Relaxed structures: MnCo2Pd

Films of MnCo2Pd with (110) faces were cut to different thicknesses. Each has the bulk's composition, and bare surfaces. The in-plane lattice was held at the bulk's, and all atoms relaxed.

The (110) surface of MnCo2Pd (P4mm), 3.9 Å film, spin-polarized, relaxed in PBE:
8
Lattice="6.8294 0 0 0 3.8844 0 0 0 14.9478" pbc="T T F"
Mn 3.289 1.943 6.448
Pd 5.113 0 6.495
Co 1.658 0 6.583
Co 0.184 1.943 6.66
Co 0.184 0 8.288
Co 1.658 1.943 8.365
Mn 3.289 0 8.5
Pd 5.113 1.943 8.453

The (110) surface of MnCo2Pd (P4mm), 5.8 Å film, spin-polarized, relaxed in PBE:
12
Lattice="6.8294 0 0 0 3.8844 0 0 0 16.8957" pbc="T T F"
Mn 3.277 1.943 6.358
Pd 5.193 0.001 6.455
Co 1.548 0.001 6.612
Co 0.234 1.943 6.689
Co 0.131 0.001 8.448
Mn 3.311 0.001 8.448
Co 1.715 1.943 8.448
Pd 5.071 1.943 8.448
Co 0.234 1.943 10.207
Co 1.548 0.001 10.283
Pd 5.193 0.001 10.441
Mn 3.277 1.943 10.537

The (110) surface of MnCo2Pd (P4mm), 7.8 Å film, spin-polarized, relaxed in PBE:
16
Lattice="6.8294 0 0 0 3.8844 0 0 0 18.8435" pbc="T T F"
Mn 3.24 1.943 6.325
Pd 5.26 0.001 6.458
Co 1.486 0.001 6.637
Co 0.23 1.943 6.75
Mn 3.31 0.001 8.341
Pd 5.063 1.943 8.403
Co 1.731 1.943 8.476
Co 0.169 0.001 8.566
Co 0.169 1.943 10.277
Co 1.731 0.001 10.367
Pd 5.063 0.001 10.441
Mn 3.31 1.943 10.503
Co 0.23 0 12.094
Co 1.486 1.943 12.206
Pd 5.26 1.943 12.386
Mn 3.24 0.001 12.518
